Relaxed structures: CuBiHfS4

In CuBiHfS4, every Hf atom was replaced by Ti or Zr. Each began in the structure of CuBiHfS4, and the atoms and the lattice relaxed within its symmetry.

CuBiHfS4 (Imma), relaxed in r2SCAN+rVV10:
{"group": "Imma", "cell": {"a": 7.456, "b": 7.542, "c": 10.868}, "sites": [["Bi", "4a", 0, 0, 0], ["Cu", "4e", 0, 0.25, 0.6229], ["Hf", "4c", 0.25, 0.25, 0.25], ["S", "8h", 0, 0.0124, 0.2553], ["S", "8i", 0.2311, 0.25, 0.4827]]}

CuBiTiS4 (Imma), relaxed in PBEsol:
{"group": "Imma", "cell": {"a": 7.188, "b": 7.393, "c": 10.616}, "sites": [["Bi", "4a", 0, 0, 0], ["Cu", "4e", 0, 0.25, 0.6271], ["S", "8h", 0, 0.0175, 0.2568], ["S", "8i", 0.2253, 0.25, 0.4766], ["Ti", "4c", 0.25, 0.25, 0.25]]}

CuBiTiS4 (Imma), relaxed in r2SCAN+rVV10:
{"group": "Imma", "cell": {"a": 7.259, "b": 7.442, "c": 10.662}, "sites": [["Bi", "4a", 0, 0, 0], ["Cu", "4e", 0, 0.25, 0.6261], ["S", "8h", 0, 0.0182, 0.2562], ["S", "8i", 0.2282, 0.25, 0.4771], ["Ti", "4c", 0.25, 0.25, 0.25]]}

CuBiTiS4 (Imma), relaxed in HSE06:
{"group": "Imma", "cell": {"a": 7.268, "b": 7.541, "c": 10.742}, "sites": [["Bi", "4a", 0, 0, 0], ["Cu", "4e", 0, 0.25, 0.625], ["S", "8h", 0, 0.0238, 0.2546], ["S", "8i", 0.2317, 0.25, 0.4739], ["Ti", "4c", 0.25, 0.25, 0.25]]}

CuBiZrS4 (Imma), relaxed in PBEsol:
{"group": "Imma", "cell": {"a": 7.419, "b": 7.516, "c": 10.827}, "sites": [["Bi", "4a", 0, 0, 0], ["Cu", "4e", 0, 0.25, 0.6251], ["S", "8h", 0, 0.0093, 0.2559], ["S", "8i", 0.2288, 0.25, 0.4845], ["Zr", "4c", 0.25, 0.25, 0.25]]}

CuBiZrS4 (Imma), relaxed in HSE06:
{"group": "Imma", "cell": {"a": 7.52, "b": 7.669, "c": 10.954}, "sites": [["Bi", "4a", 0, 0, 0], ["Cu", "4e", 0, 0.25, 0.6227], ["S", "8h", 0, 0.0157, 0.2534], ["S", "8i", 0.2364, 0.25, 0.4825], ["Zr", "4c", 0.25, 0.25, 0.25]]}

CuBiTiS4 (Imma), held on the lattice of CuBiHfS4, relaxed in r2SCAN:
{"group": "Imma", "cell": {"a": 7.491, "b": 7.59, "c": 10.904}, "sites": [["Bi", "4a", 0, 0, 0], ["Cu", "4e", 0, 0.25, 0.6159], ["S", "8h", 0, 0.0229, 0.2552], ["S", "8i", 0.2328, 0.25, 0.475], ["Ti", "4c", 0.25, 0.25, 0.25]]}

CuBiTiS4 (Imma), held on the lattice of CuBiHfS4, relaxed in PBEsol:
{"group": "Imma", "cell": {"a": 7.398, "b": 7.495, "c": 10.818}, "sites": [["Bi", "4a", 0, 0, 0], ["Cu", "4e", 0, 0.25, 0.6196], ["S", "8h", 0, 0.0206, 0.2563], ["S", "8i", 0.2289, 0.25, 0.4749], ["Ti", "4c", 0.25, 0.25, 0.25]]}

CuBiTiS4 (Imma), held on the lattice of CuBiHfS4, relaxed in HSE06:
{"group": "Imma", "cell": {"a": 7.499, "b": 7.669, "c": 10.953}, "sites": [["Bi", "4a", 0, 0, 0], ["Cu", "4e", 0, 0.25, 0.6118], ["S", "8h", 0, 0.0296, 0.2535], ["S", "8i", 0.237, 0.25, 0.4719], ["Ti", "4c", 0.25, 0.25, 0.25]]}
